Computed properties of Sc2PdSi2 (C2/m)

The starting structure is a calculated one from the Alexandria database (agm002186537).

How was it computed?
Our DFT code relaxed the cell in r2SCAN, with our DFT code's soft PAW datasets, plane waves to 500 eV, Gaussian smearing of 0.1 eV. A copy was also relaxed with the hybrid HSE06 (our DFT code), PBEsol (our DFT code) and the machine-learned potential PET-OMAD-S.

Computing times, on virtual CPUs of a shared AMD EPYC server
Method | k-points | One run
r2SCAN (our DFT code) | 8×8×4 | 72 s on 1 CPU
r2SCAN (VASP) | 8×8×4 | not given
PBEsol (our DFT code) | 8×8×4 | 53 s on 1 CPU
MS0 (VASP) | 8×8×4 | not given
r2SCAN+rVV10 (VASP) | 8×8×4 | not given
HSE06 (our DFT code) | 8×8×4 | 87 s on 6 CPUs
PET-OMAD-S | n/a | under 1 s on 1 CPU
One run is the wall time to compute the 10-atom cell from scratch, at fixed geometry with those k-points, plus any analysis of its bands, orbitals and charges, which differs between methods.

HSE06 tends to make a metal's bands too wide and its moments too large, so a GGA is often nearer to measurement. The density of states is a broadened average over interpolated bands, and can be 20% or more from the value at the Fermi level itself. The k-mesh alone can make changes of about 3% in the density of states, so its trend here is hardly resolved. A review of the runs doubts the density of states, as the average over energy may be far from the value at the Fermi level itself, and can even change the other way.

Where are the atoms?
data_Sc2PdSi2
_symmetry_space_group_name_H-M 'C2/m'
_symmetry_Int_Tables_number 12
_cell_length_a 10.086
_cell_length_b 4.064
_cell_length_c 9.54
_cell_angle_alpha 90
_cell_angle_beta 117.95
_cell_angle_gamma 90
loop_
_atom_site_label
_atom_site_fract_x
_atom_site_fract_y
_atom_site_fract_z
Si1 0.6321 0 0.0712
Si2 0.525 0 0.3857
Sc1 0.0027 0 0.1776
Sc2 0.1824 0 0.604
Pd1 0.2786 0 0.1375

What is known of its stability?
At 0 K, PBEsol finds no imaginary vibration at the zone centre.

What does the calculation predict?
Property | r2SCAN | HSE06 | PBEsol | PET-OMAD-S
Formation energy (eV/atom) | −0.966 | −1.030 | −0.986 | −0.996
Volume per atom (Å³) | 17.27 | 17.22 | 16.88 | 16.90
Bulk modulus (GPa) | n/a | n/a | 125 | 114
Density of states at E_F (states/eV per atom) | 0.67 | 0.54 | 0.71 | n/a
Shear modulus (GPa) | n/a | n/a | 66 | 58
Debye temperature from elasticity (K) | n/a | n/a | 470 | 442
Highest phonon at Γ (cm⁻¹) | n/a | 435 | 426 | 435

It has no band gap in r2SCAN, and the states at the Fermi level are mainly Sc d. It has none in HSE06 either.